Relaxed structures: Ca2RhIn3

One point defect at a time was put into Ca2RhIn3: Ca-on-Rh antisite; In-on-Rh antisite. The perfect cell has 24 atoms. Its lattice was held, and the atoms relaxed.

Ca2RhIn3 (R-3m), relaxed in r2SCAN+SOC:
{"group": "R-3m", "cell": {"a": 5.915, "c": 13.811}, "sites": [["Ca", "6c", 0, 0, 0.3722], ["In", "9d", 0, 0.5, 0.5], ["Rh", "3a", 0, 0, 0]]}

A neutral Ca-on-Rh antisite in Ca2RhIn3 (R-3m), 24-atom cell, relaxed in r2SCAN:
{"group": "R-3m", "cell": {"a": 11.833, "c": 13.819}, "sites": [["Ca", "3a", 0, 0, 0], ["Ca", "6c", 0, 0, 0.3746], ["Ca", "18h", 0.0118, 0.5059, 0.3729], ["In", "18g", 0, 0.2489, 0.5], ["In", "18h", 0.0864, 0.1728, 0.1756], ["Rh", "9e", 0, 0.5, 0]]}

A neutral Ca-on-Rh antisite in Ca2RhIn3 (R-3m), 24-atom cell, relaxed in PBEsol:
{"group": "R-3m", "cell": {"a": 11.747, "c": 13.666}, "sites": [["Ca", "3a", 0, 0, 0], ["Ca", "6c", 0, 0, 0.375], ["Ca", "18h", 0.0113, 0.5057, 0.373], ["In", "18g", 0, 0.2491, 0.5], ["In", "18h", 0.086, 0.1719, 0.1757], ["Rh", "9e", 0, 0.5, 0]]}

A neutral Ca-on-Rh antisite in Ca2RhIn3 (R-3m), 24-atom cell, relaxed in r2SCAN+SOC:
{"group": "R-3m", "cell": {"a": 11.829, "c": 13.811}, "sites": [["Ca", "3a", 0, 0, 0], ["Ca", "6c", 0, 0, 0.3746], ["Ca", "18h", 0.0118, 0.5059, 0.3729], ["In", "18g", 0, 0.2489, 0.5], ["In", "18h", 0.0864, 0.1727, 0.1756], ["Rh", "9e", 0, 0.5, 0]]}

A neutral In-on-Rh antisite in Ca2RhIn3 (R-3m), 24-atom cell, relaxed in r2SCAN:
{"group": "R-3m", "cell": {"a": 11.833, "c": 13.819}, "sites": [["Ca", "6c", 0, 0, 0.3752], ["Ca", "18h", 0.0036, 0.5018, 0.3726], ["In", "3a", 0, 0, 0], ["In", "18g", 0, 0.2498, 0.5], ["In", "18h", 0.0851, 0.1701, 0.1762], ["Rh", "9e", 0, 0.5, 0]]}

A neutral In-on-Rh antisite in Ca2RhIn3 (R-3m), 24-atom cell, relaxed in PBEsol:
{"group": "R-3m", "cell": {"a": 11.747, "c": 13.666}, "sites": [["Ca", "6c", 0, 0, 0.3754], ["Ca", "18h", 0.0035, 0.5017, 0.3727], ["In", "3a", 0, 0, 0], ["In", "18g", 0, 0.2497, 0.5], ["In", "18h", 0.0849, 0.1698, 0.1761], ["Rh", "9e", 0, 0.5, 0]]}

A neutral In-on-Rh antisite in Ca2RhIn3 (R-3m), 24-atom cell, relaxed in r2SCAN+SOC:
{"group": "R-3m", "cell": {"a": 11.829, "c": 13.811}, "sites": [["Ca", "6c", 0, 0, 0.3752], ["Ca", "18h", 0.0036, 0.5018, 0.3727], ["In", "3a", 0, 0, 0], ["In", "18g", 0, 0.2498, 0.5], ["In", "18h", 0.0851, 0.1701, 0.1761], ["Rh", "9e", 0, 0.5, 0]]}
